Relaxed structures: SnGe2Si7

In SnGe2Si7, one Si atom in 35 (site 4 of 7) was replaced by Co or Ga. All runs used one cell of 50 atoms, in which the atoms and the lattice relaxed.

SnGe2Si7 (Imm2), relaxed in r2SCAN+rVV10:
{"group": "Imm2", "cell": {"a": 3.935, "b": 3.943, "c": 28.033}, "sites": [["Ge", "2a", 0, 0, 0.2997], ["Ge", "2a", 0, 0, 0.4923], ["Si", "2a", 0, 0, 0.1084], ["Si", "2a", 0, 0, 0.7031], ["Si", "2a", 0, 0, 0.8964], ["Si", "2b", 0, 0.5, 0.2505], ["Si", "2b", 0, 0.5, 0.4439], ["Si", "2b", 0, 0.5, 0.6554], ["Si", "2b", 0, 0.5, 0.849], ["Sn", "2b", 0, 0.5, 0.0513]]}

Co substituting for Si (site 4 of 7) in SnGe2Si7 (Imm2), 1 in 35, relaxed in r2SCAN:
50
Lattice="7.917 3.9073 0 3.9637 -7.8249 0 -5.9404 1.9588 -13.9876" pbc="T T T"
Ge -0.005 -3.9 -13.77
Ge -3.962 -0.026 -13.804
Ge 0 0 -13.798
Ge 3.962 0.026 -13.804
Ge 0.005 3.9 -13.77
Si 0.007 -1.947 -12.405
Si 3.963 -1.942 -12.434
Si -3.963 1.942 -12.434
Si -0.007 1.947 -12.405
Si 3.959 1.954 -12.4
Si -1.98 -1.951 -11.072
Si 5.94 -1.959 -11.103
Si 1.987 -1.949 -11.085
Si -1.987 1.949 -11.085
Si 1.98 1.951 -11.072
Si 1.982 -3.912 -9.756
Si -1.973 -0.001 -9.728
Si 1.973 0.001 -9.728
Si 5.941 -0.015 -9.749
Si 1.976 3.923 -9.749
Ge 0.002 -3.905 -8.377
Ge 3.962 -3.92 -8.377
Ge 3.957 -0.033 -8.364
Ge 3.96 3.94 -8.364
Ge 0 0 -8.324
Si 3.918 -1.998 -6.951
Si 7.963 -1.919 -6.951
Si 3.959 1.954 -7.023
Si 0.03 -1.981 -6.944
Si -0.03 1.981 -6.944
Si 5.94 -1.959 -5.707
Si 1.993 1.927 -5.699
Si 5.924 1.98 -5.699
Si 1.991 -5.658 -5.534
Si 1.973 -2.166 -5.534
Si 6.054 -3.927 -4.373
Si 1.956 -0.062 -4.368
Si 5.826 0.01 -4.373
Si 5.961 3.97 -4.368
Co 1.982 -3.912 -4.148
Si 3.993 -3.936 -3.297
Si 7.888 0.019 -3.297
Si 0 0 -3.057
Si 7.987 -3.901 -3.036
Si 3.894 -0.017 -3.036
Sn 3.969 -5.81 -1.481
Sn 3.954 -2.048 -1.491
Sn 7.927 -1.869 -1.491
Sn 7.912 1.892 -1.481
Sn 3.959 1.954 -1.42

Co substituting for Si (site 4 of 7) in SnGe2Si7 (Imm2), 1 in 35, relaxed in PBEsol:
50
Lattice="7.8975 3.8941 0 3.9567 -7.8039 0 -5.9271 1.9549 -13.9549" pbc="T T T"
Ge -3.953 -0.031 -13.777
Ge 0 0 -13.773
Ge 3.953 0.031 -13.777
Ge -0.006 -3.889 -13.734
Ge 0.006 3.889 -13.734
Si 0.009 -1.939 -12.372
Si 3.953 -1.932 -12.406
Si -3.953 1.932 -12.406
Si -0.009 1.939 -12.372
Si 3.949 1.947 -12.363
Si 5.927 -1.955 -11.081
Si 1.984 -1.942 -11.057
Si -1.984 1.942 -11.057
Si -1.974 -1.944 -11.042
Si 1.974 1.944 -11.042
Si 1.978 -3.902 -9.733
Si -1.967 0 -9.699
Si 1.967 0 -9.699
Si 5.929 -0.019 -9.725
Si 1.968 3.913 -9.725
Ge 0.004 -3.892 -8.354
Ge 3.953 -3.911 -8.354
Ge 0 0 -8.293
Ge 3.95 -0.04 -8.341
Ge 3.948 3.934 -8.341
Si 3.949 1.947 -7.009
Si 0.038 -1.977 -6.915
Si 3.9 -1.997 -6.923
Si 7.955 -1.913 -6.923
Si -0.038 1.977 -6.915
Si 5.927 -1.955 -5.696
Si 1.99 1.919 -5.688
Si 5.908 1.976 -5.688
Si 1.989 -5.619 -5.503
Si 1.968 -2.185 -5.503
Si 6.064 -3.919 -4.367
Si 1.947 -0.07 -4.367
Si 5.79 0.009 -4.367
Si 5.95 3.964 -4.367
Co 1.978 -3.902 -4.121
Si 3.989 -3.936 -3.331
Si 7.865 0.026 -3.331
Si 0 0 -3.053
Si 7.984 -3.886 -3.024
Si 3.87 -0.023 -3.024
Sn 3.964 -5.782 -1.487
Sn 3.942 -2.07 -1.502
Sn 7.912 -1.84 -1.502
Sn 7.89 1.872 -1.487
Sn 3.949 1.947 -1.415

Co substituting for Si (site 4 of 7) in SnGe2Si7 (Imm2), 1 in 35, relaxed in r2SCAN+rVV10:
50
Lattice="7.8991 3.8977 0 3.9554 -7.8069 0 -5.9273 1.9546 -13.9538" pbc="T T T"
Ge -3.953 -0.027 -13.773
Ge 0 0 -13.768
Ge 3.953 0.027 -13.773
Ge -0.005 -3.891 -13.737
Ge 0.005 3.891 -13.737
Si 0.007 -1.942 -12.376
Si 3.954 -1.936 -12.406
Si -3.954 1.936 -12.406
Si -0.007 1.942 -12.376
Si 3.95 1.949 -12.369
Si 5.927 -1.955 -11.079
Si 1.983 -1.944 -11.059
Si -1.983 1.944 -11.059
Si -1.975 -1.946 -11.045
Si 1.975 1.946 -11.045
Si 1.978 -3.903 -9.733
Si -1.968 0 -9.703
Si 1.968 0 -9.703
Si 5.928 -0.016 -9.726
Si 1.971 3.914 -9.726
Ge 0.002 -3.895 -8.357
Ge 3.953 -3.912 -8.357
Ge 0 0 -8.302
Ge 3.948 -0.035 -8.344
Ge 3.951 3.932 -8.344
Si 3.95 1.949 -7.008
Si 0.032 -1.977 -6.926
Si 3.907 -1.995 -6.933
Si 7.948 -1.914 -6.933
Si -0.032 1.977 -6.926
Si 5.927 -1.955 -5.694
Si 1.989 1.921 -5.686
Si 5.91 1.977 -5.686
Si 1.987 -5.64 -5.516
Si 1.969 -2.167 -5.516
Si 6.048 -3.919 -4.363
Si 1.951 -0.064 -4.358
Si 5.807 0.01 -4.363
Si 5.948 3.961 -4.358
Co 1.978 -3.903 -4.129
Si 3.989 -3.93 -3.294
Si 7.866 0.021 -3.294
Si 7.973 -3.891 -3.025
Si 0 0 -3.048
Si 3.881 -0.018 -3.025
Sn 3.961 -5.794 -1.478
Sn 3.944 -2.049 -1.489
Sn 7.91 -1.86 -1.489
Sn 7.894 1.885 -1.478
Sn 3.95 1.949 -1.414

Ga substituting for Si (site 4 of 7) in SnGe2Si7 (Imm2), 1 in 35, relaxed in r2SCAN:
50
Lattice="7.8789 3.9589 0 3.9394 -7.9177 0 -5.9092 1.9794 -14.0779" pbc="T T T"
Ge -3.941 -0.003 -13.867
Ge 3.941 0.003 -13.867
Ge 0.003 -3.967 -13.844
Ge 0 0 -13.834
Ge -0.003 3.967 -13.844
Si -0.001 -1.983 -12.49
Si 3.937 -1.97 -12.496
Si -3.937 1.97 -12.496
Si 0.001 1.983 -12.49
Si 3.939 1.979 -12.501
Si -1.971 -1.979 -11.153
Si 1.971 -1.98 -11.151
Si 5.909 -1.979 -11.153
Si -1.971 1.98 -11.151
Si 1.971 1.979 -11.153
Si 1.97 -3.959 -9.82
Si -1.973 0.002 -9.827
Si 1.973 -0.002 -9.827
Si 5.918 0.003 -9.825
Si 1.961 3.956 -9.825
Ge 0.004 -3.96 -8.424
Ge 3.936 -3.958 -8.424
Ge 0 0 -8.448
Ge 3.949 0.002 -8.441
Ge 3.93 3.957 -8.441
Si 0.008 -1.967 -7.055
Si -0.008 1.967 -7.055
Si 3.939 1.979 -7.051
Si 3.933 -1.966 -7.05
Si 7.886 -1.993 -7.05
Si 1.971 -5.963 -5.727
Si 1.968 -1.954 -5.727
Si 5.909 -1.979 -5.718
Si 1.965 1.997 -5.718
Si 5.914 1.962 -5.718
Ga 1.97 -3.959 -4.382
Si 5.93 -3.951 -4.365
Si 1.957 0.014 -4.398
Si 5.889 -0.008 -4.365
Si 5.922 3.945 -4.398
Si 3.973 -3.957 -3.052
Si 7.906 -3.954 -3.063
Si 0 0 -3.061
Si 3.913 -0.005 -3.063
Si 7.845 -0.002 -3.052
Sn 3.957 -5.929 -1.459
Sn 3.957 -1.989 -1.454
Sn 7.861 -1.97 -1.454
Sn 3.939 1.979 -1.458
Sn 7.861 1.97 -1.459

Ga substituting for Si (site 4 of 7) in SnGe2Si7 (Imm2), 1 in 35, relaxed in PBEsol:
50
Lattice="7.8617 3.9515 0 3.9308 -7.903 0 -5.8962 1.9757 -14.0516" pbc="T T T"
Ge 0.004 -3.961 -13.817
Ge -3.932 -0.004 -13.843
Ge 0 0 -13.806
Ge 3.932 0.004 -13.843
Ge -0.004 3.961 -13.817
Si -0.001 -1.98 -12.463
Si 3.928 -1.965 -12.47
Si -3.928 1.965 -12.47
Si 0.001 1.98 -12.463
Si 3.931 1.976 -12.476
Si -1.967 -1.976 -11.131
Si 1.967 -1.977 -11.128
Si 5.896 -1.976 -11.131
Si -1.967 1.977 -11.128
Si 1.967 1.976 -11.131
Si 1.965 -3.952 -9.801
Si -1.97 0.002 -9.809
Si 1.97 -0.002 -9.809
Si 5.906 0.003 -9.807
Si 1.956 3.948 -9.807
Ge 0.004 -3.953 -8.406
Ge 3.927 -3.95 -8.406
Ge 0 0 -8.432
Ge 3.941 0.002 -8.424
Ge 3.921 3.95 -8.424
Si 0.008 -1.962 -7.04
Si 3.924 -1.961 -7.034
Si 7.869 -1.99 -7.034
Si -0.008 1.962 -7.04
Si 3.931 1.976 -7.035
Si 1.967 -5.952 -5.715
Si 1.963 -1.951 -5.715
Si 5.896 -1.976 -5.706
Si 1.961 1.996 -5.706
Si 5.901 1.956 -5.706
Ga 1.965 -3.952 -4.377
Si 5.919 -3.942 -4.358
Si 1.951 0.015 -4.393
Si 5.873 -0.009 -4.358
Si 5.911 3.936 -4.393
Si 3.964 -3.949 -3.051
Si 7.891 -3.946 -3.06
Si 0 0 -3.057
Si 3.901 -0.005 -3.06
Si 7.829 -0.002 -3.051
Sn 3.95 -5.917 -1.459
Sn 3.951 -1.985 -1.454
Sn 7.842 -1.966 -1.454
Sn 3.931 1.976 -1.459
Sn 7.842 1.966 -1.459

Ga substituting for Si (site 4 of 7) in SnGe2Si7 (Imm2), 1 in 35, relaxed in r2SCAN+rVV10:
50
Lattice="7.8601 3.9499 0 3.93 -7.8997 0 -5.8951 1.9749 -14.0467" pbc="T T T"
Ge 0.003 -3.958 -13.814
Ge -3.931 -0.003 -13.836
Ge 0 0 -13.804
Ge 3.931 0.003 -13.836
Ge -0.003 3.958 -13.814
Si -0.001 -1.979 -12.463
Si 3.927 -1.966 -12.469
Si -3.927 1.966 -12.469
Si 0.001 1.979 -12.463
Si 3.93 1.975 -12.475
Si -1.966 -1.975 -11.129
Si 1.966 -1.976 -11.126
Si 5.895 -1.975 -11.129
Si -1.966 1.976 -11.126
Si 1.966 1.975 -11.129
Si 1.965 -3.95 -9.798
Si -1.969 0.002 -9.805
Si 1.969 -0.002 -9.805
Si 5.904 0.003 -9.803
Si 1.956 3.947 -9.803
Ge 0.004 -3.951 -8.405
Ge 3.926 -3.949 -8.405
Ge 0 0 -8.429
Ge 3.94 0.002 -8.422
Ge 3.92 3.948 -8.422
Si 0.008 -1.963 -7.04
Si 3.923 -1.961 -7.034
Si 7.867 -1.989 -7.034
Si -0.008 1.963 -7.04
Si 3.93 1.975 -7.036
Si 1.967 -5.949 -5.714
Si 1.963 -1.951 -5.714
Si 5.895 -1.975 -5.705
Si 1.961 1.993 -5.705
Si 5.9 1.957 -5.705
Ga 1.965 -3.95 -4.372
Si 5.916 -3.942 -4.355
Si 1.952 0.014 -4.388
Si 5.875 -0.008 -4.355
Si 5.908 3.936 -4.388
Si 7.887 -3.945 -3.055
Si 0 0 -3.054
Si 3.903 -0.005 -3.055
Si 3.963 -3.948 -3.045
Si 7.827 -0.002 -3.045
Sn 3.947 -5.915 -1.455
Sn 3.948 -1.984 -1.45
Sn 7.842 -1.966 -1.45
Sn 3.93 1.975 -1.454
Sn 7.843 1.966 -1.455
